Ca3Re2CoO9 (Cmcm)

The starting structure is that of Ba3Ru2CuO9 (Cmcm), with Cu replaced by Co, Ru replaced by Re, and Ba replaced by Ca.

VASP relaxed the atoms and the lattice in PBE+U, with PBE PAW potentials (O, Ca_pv, Co, Re), a 520 eV cutoff, Gaussian smearing of 0.05 eV, U = 3.32 eV on Co d and 5×5×2 k-points along the computed cell's own vectors. r2SCAN was run once at that geometry, with no U, from the same starting spins. The spins are collinear and spin–orbit coupling is left out, so no moment has an orbital part. An atom's moment is the part within a sphere round it, so the atoms' moments needn't add up to the cell's. In a test, such moments on V to Ni lay typically 0.2 to 0.4 μB from measured ordered moments. In a test, a search of spin orders like the one below ended with antiparallel spins for three in four known antiferromagnets, and with parallel ones for seven in eight ferromagnets.

Computing times, on virtual CPUs of a shared server
Method | k-points | Work | Runs | Total CPU time
PBE+U (VASP) | 5×5×2 | 1 cell of 30 atoms, relaxed | 6 | 27 h
r2SCAN (VASP) | 5×5×2 | 1 cell of 30 atoms, fixed geometry | 1 | 5.5 h
A total includes any relaxation, mostly from another method's geometry, and further runs for band edges, spin states, other properties or references, whose cells and meshes can differ.

A machine-learned potential finds that the relaxed structure, once disturbed, distorts and gains about 55 meV per atom or more. In a metal, r2SCAN tends to overstate moments. The PBE+U formation energy is against the pure elements, each relaxed by the same method but with no U on Co. It includes the fitted corrections of Wang et al. (2021) that the Materials Project uses: −0.687 eV for each O and −1.638 eV for each Co. In a test on known compounds, such values lay typically 0.05 eV per atom from measured enthalpies, and over 0.18 in one case of ten. It doesn't show whether the crystal is stable against other compounds.

The crystal is orthorhombic, Cmcm (No. 63), with a = 5.697 Å, b = 9.940 Å, c = 13.187 Å. These and the sites are of the conventional cell, and the computed one has 30 atoms.

Element | Site | Position | Spin moment in PBE+U (μB) | Spin moment in r2SCAN (μB)
O | 16h | 0.2630, 0.4494, 0.1042 | 0.03 | 0.04
O | 8f | 0, 0.2150, 0.0603 | 0.03 | 0.05
O | 4c | 0, 0.5343, 1/4 | 0.01 | 0.02
O | 8g | 0.2277, 0.2457, 1/4 | 0.01 | 0.01
Ca | 8f | 0, 0.6950, 0.1119 | 0.00 | 0.00
Ca | 4c | 0, 0.0437, 1/4 | 0.00 | 0.00
Co | 4a | 0, 0, 0 | 2.70 | 2.61
Re | 8f | 0, 0.3633, 0.1597 | 0.08 | −0.02

Net spin moment of the 30-atom cell: PBE+U gives 6.25 μB, r2SCAN gives 5.66 μB
Formation energy: PBE+U gives −2.412 eV/atom
Volume: PBE+U gives 12.45 Å³ per atom

In PBE+U the state given has parallel spins, and no gap or one of under 0.1 eV. Its spins started with sizes of 4 μB on Co and 1 μB on Re. The crystal was first relaxed from a start with parallel spins, and one other pattern of signs was then tried at that geometry. The first state is the one given. The other had antiparallel spins that cancel, and lay 364 meV per atom of Co above it. An order that wasn't tried may lie lower. The relaxation kept the symmetry of the atoms and their starting spins. Any distortions of under 0.02 Å were then averaged out. r2SCAN reached another spin state than PBE+U did.